Crystal record: Cu6HfZr2As6 (P-31m)

This crystal was derived from Cu2HfAs2 (P-3m1) by replacing 66.7% of the Hf by Zr in an ordered pattern.

The geometry is from r2SCAN (VASP, 500 eV cutoff) under symmetry constraints. Single-point runs followed with the hybrid HSE06 (VASP). Values from PBEsol (GPAW) and the machine-learned potential PET-OMAD-S follow a separate relaxation.

Computing times, on virtual CPUs of a shared Intel Xeon server
Method | k-points | One run
r2SCAN (VASP) | 6×6×6 | not given
r2SCAN (GPAW) | 6×6×6 | 29 min on 8 CPUs
PBEsol (GPAW) | 6×6×6 | 4 min on 8 CPUs
HSE06 (VASP) | 6×6×6 | not given
PET-OMAD-S | n/a | under 1 s on 1 CPU
One run is the wall time to compute the 15-atom cell from scratch, at fixed geometry with those k-points, plus any analysis of its bands, orbitals and charges, which differs between methods. HSE06 (VASP) takes its exact exchange from every second k-point along each axis.

HSE06 tends to make a metal's bands too wide and its moments too large, so a GGA is often nearer to measurement. The density of states is a broadened average over interpolated bands, and can be 20% or more from the value at the Fermi level itself.

The crystal is trigonal, P-31m (No. 162), with a = 6.825 Å, c = 6.346 Å. Its sites are Cu 6k (0, 0.3355, 0.637); As 6k (0, 0.3307, 0.246); Zr 2c (1/3, 2/3, 0); Hf 1a (0, 0, 0).

At 0 K, PET-OMAD-S finds almost no stiffness against one strain.

Method | Formation energy (eV/atom) | Volume per atom (Å³) | Density of states within 0.4 eV of E_F (states/eV per atom)
r2SCAN | −0.561 | 17.07 | 0.18
HSE06 | n/a | n/a | 0.12
PBEsol | −0.472 | 16.73 | 0.21
PET-OMAD-S | −0.458 | 16.65 | n/a

It has no band gap in r2SCAN, and the states at the Fermi level are mainly Zr d and Cu d. It has none in HSE06 either.